Relaxed structures: CuAl7

In CuAl7, one Al atom in 28 (site 2 of 5) was replaced by Ga, Sn or Pb. All runs used one cell of 32 atoms, in which the atoms and the lattice relaxed.

CuAl7 (P2/m), relaxed in PBEsol:
{"group": "P2/m", "cell": {"a": 4.85, "b": 2.84, "c": 9.139, "beta": 101.01}, "sites": [["Al", "1c", 0, 0, 0.5], ["Al", "1d", 0.5, 0, 0], ["Al", "1h", 0.5, 0.5, 0.5], ["Al", "2m", 0.2368, 0, 0.2377], ["Al", "2n", 0.2512, 0.5, 0.7527], ["Cu", "1b", 0, 0.5, 0]]}

Ga substituting for Al (site 2 of 5) in CuAl7 (P2/m), 1 in 28, relaxed in PBEsol:
{"group": "C2/m", "cell": {"a": 9.702, "b": 11.366, "c": 9.497, "beta": 109.2}, "sites": [["Al", "2d", 0, 0.5, 0.5], ["Al", "4h", 0, 0.2506, 0.5], ["Al", "4i", 0.249, 0.5, 0.2465], ["Al", "4i", 0.2491, 0, 0.2476], ["Al", "8j", 0.0005, 0.3754, 0.2377], ["Al", "8j", 0.0009, 0.1259, 0.2368], ["Al", "8j", 0.2495, 0.125, 0.0002], ["Al", "8j", 0.2496, 0.2505, 0.2474], ["Al", "8j", 0.2497, 0.375, 0.4999], ["Cu", "2a", 0, 0, 0], ["Cu", "2b", 0, 0.5, 0], ["Cu", "4g", 0, 0.2513, 0], ["Ga", "2c", 0, 0, 0.5]]}

Sn substituting for Al (site 2 of 5) in CuAl7 (P2/m), 1 in 28, relaxed in PBEsol:
{"group": "C2/m", "cell": {"a": 9.754, "b": 11.45, "c": 9.541, "beta": 108.93}, "sites": [["Al", "2d", 0, 0.5, 0.5], ["Al", "4h", 0, 0.2543, 0.5], ["Al", "4i", 0.2414, 0.5, 0.2388], ["Al", "4i", 0.2487, 0, 0.2487], ["Al", "8j", 0.0016, 0.3758, 0.7628], ["Al", "8j", 0.0019, 0.1292, 0.2296], ["Al", "8j", 0.2439, 0.3728, 0.4991], ["Al", "8j", 0.2482, 0.1252, 0.0022], ["Al", "8j", 0.2493, 0.2473, 0.7526], ["Cu", "2a", 0, 0, 0], ["Cu", "2b", 0, 0.5, 0], ["Cu", "4g", 0, 0.2568, 0], ["Sn", "2c", 0, 0, 0.5]]}

Pb substituting for Al (site 2 of 5) in CuAl7 (P2/m), 1 in 28, relaxed in PBEsol:
{"group": "C2/m", "cell": {"a": 9.813, "b": 11.496, "c": 9.553, "beta": 108.95}, "sites": [["Al", "2d", 0, 0.5, 0.5], ["Al", "4h", 0, 0.2563, 0.5], ["Al", "4i", 0.2375, 0.5, 0.2357], ["Al", "4i", 0.2484, 0, 0.2492], ["Al", "8j", 0.0029, 0.3762, 0.7632], ["Al", "8j", 0.0031, 0.1311, 0.226], ["Al", "8j", 0.2409, 0.372, 0.4986], ["Al", "8j", 0.2473, 0.1252, 0.0027], ["Al", "8j", 0.2486, 0.2461, 0.7526], ["Cu", "2a", 0, 0, 0], ["Cu", "2b", 0, 0.5, 0], ["Cu", "4g", 0, 0.26, 0], ["Pb", "2c", 0, 0, 0.5]]}
